Crystal record: Mg16GdAl12 (R3m)

The starting structure is Materials Project mp-1185278.

VASP relaxed the atoms and the lattice in PBE+U, with PBE PAW potentials (Mg, Al, Gd), a 520 eV cutoff, Gaussian smearing of 0.1 eV, U = 6 eV on Gd f and 4×4×4 k-points along the computed cell's own vectors. The spins are collinear and spin–orbit coupling is left out, so no moment has an orbital part. An atom's moment is the part within a sphere round it, so the atoms' moments needn't add up to the cell's.

Computing times, on virtual CPUs of a shared Intel Xeon server
Method | k-points | Work | Runs | Total CPU time
PBE+U (VASP) | 4×4×4 | 1 cell of 29 atoms, relaxed | 3 | 84 min
A total includes any relaxation, mostly from another method's geometry, and further runs for band edges, spin states, other properties or references, whose cells and meshes can differ.

The PBE+U formation energy is against the pure elements, each relaxed by the same method, and has no fitted corrections. In a test on known compounds, such values lay typically 0.05 eV per atom from measured enthalpies, and over 0.18 in one case of ten. It doesn't show whether the crystal is stable against other compounds.

Net spin moment of the 29-atom cell: PBE+U gives 7.29 μB
Formation energy: PBE+U gives −0.067 eV/atom
Volume: PBE+U gives 20.29 Å³ per atom

In PBE+U the state given has parallel spins, and no gap or one of under 0.1 eV. Its spins started with sizes of 7 μB on Gd. The crystal was relaxed from a start with parallel spins. No other order was tried, so the true one is left open. The relaxation kept the symmetry of the atoms and their starting spins. Any distortions of under 0.02 Å were then averaged out.

The crystal is trigonal, R3m (No. 160, hexagonal axes), with a = 15.078 Å, c = 8.967 Å. These and the sites are of the conventional cell, and the computed one has 29 atoms.

Element | Site | Position | Spin moment in PBE+U (μB)
Mg | 9b | 0.4382, 0.2191, 0.2169 | 0.00
Mg | 3a | 0, 0, 0.9980 | 0.00
Mg | 9b | 0.1995, 0.3990, 0.1162 | 0.00
Mg | 9b | 0.1106, 0.2212, 0.4991 | 0.00
Mg | 18c | 0.3660, 0.0267, 0.0272 | 0.00
Al | 9b | 0.6053, 0.2105, 0.0219 | 0.00
Al | 9b | 0.5460, 0.0920, 0.2656 | 0.00
Al | 18c | 0.0018, 0.1834, 0.1845 | 0.00
Gd | 3a | 0, 0, 0.3729 | 6.97